Relaxed structures: ThOs2

In ThOs2, every Os atom was replaced by Mg, Fe or Ru. Each began in the structure of ThOs2, and the atoms and the lattice relaxed within its symmetry.

ThOs2 (Fd-3m), relaxed in PBEsol:
{"group": "Fd-3m", "origin": 2, "cell": {"a": 7.637}, "sites": [["Os", "16d", 0, 0, 0.5], ["Th", "8a", 0.125, 0.125, 0.125]]}

ThRu2 (Fd-3m), relaxed in PBEsol:
{"group": "Fd-3m", "origin": 2, "cell": {"a": 7.569}, "sites": [["Ru", "16d", 0, 0, 0.5], ["Th", "8a", 0.125, 0.125, 0.125]]}

ThFe2 (Fd-3m), held on the lattice of ThOs2, spin-polarized, relaxed in PBEsol:
{"group": "Fd-3m", "origin": 2, "cell": {"a": 7.637}, "sites": [["Fe", "16d", 0, 0, 0.5], ["Th", "8a", 0.125, 0.125, 0.125]]}

ThFe2 (Fd-3m), held on the lattice of ThOs2, spin-polarized, relaxed in r2SCAN (doubtful):
{"group": "Fd-3m", "origin": 2, "cell": {"a": 7.694}, "sites": [["Fe", "16d", 0, 0, 0.5], ["Th", "8a", 0.125, 0.125, 0.125]]}
